Relaxed structures: Ba3Lu4O9

Biaxial strain was applied to Ba3Lu4O9 in the (10-10) plane. Positive strain is tensile. The atoms and the rest of the lattice relaxed, so that the only stress is the imposed one.

Ba3Lu4O9 (R3), -2.4% biaxial strain in the (10-10) plane, relaxed in r2SCAN:
16
Lattice="0 -5.8552 0.0011 -0.0092 2.9266 5.2889 -8.0856 2.9279 -1.7494" pbc="T T T"
Ba -8.061 2.904 -1.736
Lu -6.388 -0.002 0
Lu -3.338 0.008 0.012
O -4.815 -1.603 0.506
O -7.495 1.732 0.586
O -4.81 1.21 1.174
O -7.503 -1.296 1.294
Ba -2.071 -2.902 1.769
O -2.092 0.231 1.765
Lu -5.91 2.935 1.782
Ba -4.207 0.027 3.521
Lu -0.861 -0.001 3.523
O -7.513 2.561 3.468
O -4.809 3.275 3.61
O -2.084 -1.621 4.172
O -2.103 1.319 4.658

Ba3Lu4O9 (R3), -2.4% biaxial strain in the (10-10) plane, relaxed in PBEsol:
16
Lattice="0 -5.8174 0.0011 -0.008 2.9077 5.2573 -8.0457 2.909 -1.7406" pbc="T T T"
Ba -8.025 2.885 -1.728
Lu -6.359 -0.002 -0.002
Lu -3.324 0.009 0.011
O -4.798 -1.602 0.475
O -7.46 1.732 0.566
O -4.793 1.184 1.189
O -7.468 -1.279 1.301
Ba -2.04 -2.881 1.758
O -2.079 0.266 1.752
Lu -5.878 2.917 1.77
O -7.478 2.528 3.444
Ba -4.177 0.027 3.499
Lu -0.856 0 3.502
O -4.79 3.28 3.592
O -2.069 -1.635 4.113
O -2.089 1.291 4.667

Ba3Lu4O9 (R3), -1.2% biaxial strain in the (10-10) plane, relaxed in r2SCAN:
16
Lattice="0 -5.9272 0.0004 -0.0041 2.9633 5.241 -8.1868 2.9637 -1.7407" pbc="T T T"
Ba -8.178 2.952 -1.734
Lu -6.462 -0.001 0
Lu -3.384 0.004 0.005
O -4.875 -1.608 0.508
O -7.588 1.742 0.578
O -4.873 1.229 1.157
O -7.591 -1.334 1.262
Ba -2.084 -2.95 1.749
O -2.117 0.238 1.745
Lu -5.983 2.967 1.756
O -7.596 2.588 3.429
Ba -4.24 0.013 3.491
Lu -0.863 -0.001 3.493
O -4.872 3.32 3.576
O -2.113 -1.622 4.146
O -2.121 1.351 4.598

Ba3Lu4O9 (R3), -1.2% biaxial strain in the (10-10) plane, relaxed in PBEsol:
16
Lattice="0 -5.8889 0.0004 -0.0036 2.9441 5.2081 -8.1462 2.9446 -1.7306" pbc="T T T"
Ba -8.141 2.933 -1.724
Lu -6.433 -0.001 -0.002
Lu -3.371 0.004 0.006
O -4.86 -1.608 0.475
O -7.555 1.74 0.558
O -4.858 1.201 1.173
O -7.558 -1.316 1.269
Ba -2.039 -2.93 1.738
O -2.104 0.276 1.731
Lu -5.951 2.948 1.744
O -7.563 2.554 3.406
Ba -4.209 0.013 3.468
Lu -0.859 0 3.471
O -4.857 3.329 3.558
O -2.1 -1.635 4.086
O -2.108 1.324 4.607

Ba3Lu4O9 (R3), +1.2% biaxial strain in the (10-10) plane, relaxed in r2SCAN:
16
Lattice="0 -6.0711 0 0.0027 3.0356 5.1525 -8.388 3.0356 -1.7219" pbc="T T T"
Lu -6.612 0.001 0.002
Lu -3.478 -0.004 -0.005
O -5.004 -1.62 0.506
O -7.776 1.765 0.563
O -5.006 1.262 1.135
O -7.775 -1.403 1.206
Ba -2.079 -3.051 1.717
O -2.166 0.254 1.709
Lu -6.129 3.033 1.711
Ba -4.306 -0.013 3.439
Lu -0.872 0.001 3.436
O -7.769 2.647 3.36
O -5.008 3.414 3.517
O -2.169 -1.635 4.092
O -2.163 1.409 4.497
Ba -0.018 -3.024 5.147

Ba3Lu4O9 (R3), +1.2% biaxial strain in the (10-10) plane, relaxed in PBEsol:
16
Lattice="0 -6.032 -0.0003 0.002 3.0163 5.1165 -8.346 3.0159 -1.7086" pbc="T T T"
Lu -6.58 0.001 0.004
Lu -3.463 -0.004 -0.005
O -4.997 -1.621 0.469
O -7.752 1.757 0.547
O -7.75 -1.385 1.209
O -4.999 1.23 1.156
Ba -1.988 -3.033 1.705
O -2.154 0.297 1.692
Lu -6.098 3.013 1.7
O -7.744 2.615 3.341
Ba -4.273 -0.014 3.416
Lu -0.87 0 3.412
O -5.001 3.43 3.5
O -2.158 -1.648 4.029
O -2.15 1.384 4.503
Ba -0.02 -3.004 5.111

Ba3Lu4O9 (R3), +2.4% biaxial strain in the (10-10) plane, relaxed in r2SCAN:
16
Lattice="0 -6.1431 0.0003 0.0038 3.0713 5.1119 -8.4878 3.0716 -1.7102" pbc="T T T"
Lu -6.686 0.002 0.006
Lu -3.523 -0.008 -0.009
O -5.078 -1.627 0.501
O -7.878 1.775 0.559
O -5.082 1.273 1.134
O -7.877 -1.434 1.18
Ba -2.038 -3.104 1.705
O -2.192 0.263 1.691
Lu -6.203 3.067 1.693
O -7.863 2.682 3.332
Ba -4.339 -0.026 3.418
Lu -0.879 0.001 3.409
O -5.085 3.465 3.495
O -2.197 -1.647 4.065
O -2.187 1.436 4.454
Ba -0.029 -3.05 5.101

Ba3Lu4O9 (R3), +2.4% biaxial strain in the (10-10) plane, relaxed in PBEsol:
16
Lattice="0 -6.1035 0.0001 0.0026 3.0516 5.0749 -8.4452 3.0518 -1.6958" pbc="T T T"
Lu -6.652 0.002 0.01
Lu -3.507 -0.008 -0.01
O -5.071 -1.629 0.465
O -7.854 1.766 0.544
O -7.852 -1.416 1.184
O -5.075 1.242 1.155
Ba -1.942 -3.085 1.694
O -2.18 0.307 1.674
Lu -6.173 3.046 1.682
O -7.837 2.65 3.313
Ba -4.306 -0.025 3.395
Lu -0.879 0 3.384
O -5.078 3.48 3.478
O -2.186 -1.661 4
O -2.175 1.411 4.459
Ba -0.032 -3.03 5.065

Ba3Lu4O9 (R3), +2.4% biaxial strain in the (10-10) plane, other dimensions held, relaxed in r2SCAN:
16
Lattice="0 -6.1431 0 0 3.0716 5.1954 -8.4865 3.0716 -1.7318" pbc="T T T"
Lu -6.69 0.001 0.006
Lu -3.523 -0.004 -0.004
Ba -0.038 0.012 -0.005
O -5.085 -1.631 0.508
O -7.881 1.779 0.58
O -5.087 1.269 1.148
O -7.881 -1.425 1.208
Ba -2.018 -3.091 1.733
O -2.193 0.248 1.721
Lu -6.197 3.069 1.729
O -7.872 2.691 3.392
Ba -4.335 -0.014 3.471
Lu -0.881 0 3.464
O -5.09 3.457 3.559
O -2.198 -1.651 4.136
O -2.192 1.434 4.526

Ba3Lu4O9 (R3), +2.4% biaxial strain in the (10-10) plane, other dimensions held, relaxed in PBEsol:
16
Lattice="0 -6.1035 0 0 3.0518 5.1619 -8.4443 3.0518 -1.7206" pbc="T T T"
Lu -6.656 0.001 0.007
Lu -3.507 -0.004 -0.005
Ba -0.041 0.012 -0.005
O -5.076 -1.633 0.471
O -7.855 1.772 0.562
O -7.855 -1.406 1.213
O -5.079 1.237 1.167
Ba -1.931 -3.071 1.723
O -2.181 0.293 1.706
Lu -6.166 3.048 1.718
Ba -4.302 -0.014 3.449
Lu -0.879 0 3.441
O -7.845 2.658 3.373
O -5.08 3.47 3.542
O -2.185 -1.666 4.072
O -2.179 1.406 4.538
